WSbI (P-6m2)

WSbI was modelled from WAsCl (P-6m2; itself made from WSe2 by substitution) by replacing Cl by I, then replacing As by Sb.

The geometry is from rev-vdW-DF2 (Quantum ESPRESSO, 50 Ry cutoff) under symmetry constraints.

Computing times, on virtual CPUs of a shared server
Method | k-points | One run
rev-vdW-DF2 (Quantum ESPRESSO) | 14×14×3 | 3.9 min on 8 CPUs
r2SCAN (VASP) | 14×14×3 | not given
One run is the wall time to compute the 6-atom cell from scratch, at fixed geometry with those k-points, plus any analysis of its bands, orbitals and charges, which differs between methods.

A machine-learned potential finds that this structure, once disturbed, distorts and gains at least 160 meV per atom. The density of states is a broadened average over interpolated bands, and can be 20% or more from the value at the Fermi level itself. The formation energy's elemental references include the I2 molecule.

Formation energy (eV/atom): rev-vdW-DF2 gives 0.479
Volume per atom (Å³): rev-vdW-DF2 gives 24.19
Density of states at E_F (states/eV per atom): rev-vdW-DF2 gives 0.92

It has no band gap in rev-vdW-DF2, and the states at the Fermi level are mainly W d.

In rev-vdW-DF2 it is unstable against its elements.

The crystal is hexagonal (P-6m2). Its primitive cell in fractional coordinates:
a, b, c = 3.374, 3.374, 14.722 Å; α, β, γ = 90°, 90°, 120°
I 0 0 0.6387
I 0 0 0.3613
Sb 0.3333 0.6667 0.1361
Sb 0.3333 0.6667 0.8639
W 0.3333 0.6667 0.5
W 0 0 0